Computed properties of Sr2Pt4AgAs3 (P-4m2)

Sr2Pt4AgAs3 was built from Sr2Pt4AgSb3 (P-4m2) by replacing Sb by As.

VASP relaxed the cell in r2SCAN, with PBE PAW potentials (As, Sr_sv, Ag, Pt), a 450 eV cutoff, Gaussian smearing of 0.1 eV. A copy was also relaxed with PBEsol (VASP), the machine-learned potential PET-MAD-S 1.6 and N12 (VASP).

Computing times, on virtual CPUs of a shared Intel Xeon server
Method | k-points | One run
r2SCAN (VASP) | 7×7×3 | 4.4 min on 1 CPU
PBEsol (VASP) | 7×7×3 | 2.1 min on 1 CPU
N12 (VASP) | 7×7×3 | 2.2 min on 1 CPU
PET-MAD-S 1.6 | n/a | under 1 s on 1 CPU
One run is the wall time to compute the 10-atom cell from scratch, at fixed geometry with those k-points, plus any analysis of its bands, orbitals and charges, which differs between methods.

A machine-learned potential finds that this structure, once disturbed, distorts and gains at least 19 meV per atom. In a related crystal, the density of states at E_F still moved on a denser k-mesh. N12 is a nonseparable gradient functional of the Minnesota family, fitted to molecules and solids. The density of states is a broadened average over interpolated bands, and can be 20% or more from the value at the Fermi level itself.

The crystal is tetragonal, P-4m2 (No. 115), with a = 4.488 Å, c = 10.045 Å. Its sites are Sr 2g (0, 1/2, 0.2517); Ag 1c (1/2, 1/2, 1/2); As 1d (0, 0, 1/2), 2g (1/2, 0, 0.1229); Pt 1a (0, 0, 0), 1b (1/2, 1/2, 0), 2g (1/2, 0, 0.3637).

Property | Method and value
Formation energy (eV/atom) | r2SCAN gives −0.749, PBEsol gives −0.661, PET-MAD-S 1.6 gives −0.742, N12 gives −0.591
Volume per atom (Å³) | r2SCAN gives 20.23, PBEsol gives 19.80, PET-MAD-S 1.6 gives 20.19, N12 gives 19.70
Density of states at E_F (states/eV per atom) | r2SCAN gives 0.42, PBEsol gives 0.48, N12 gives 0.48

It has no band gap in r2SCAN.

At 0 K, PET-MAD-S 1.6 finds it unstable, with imaginary vibration at the zone centre (down to 32i cm⁻¹).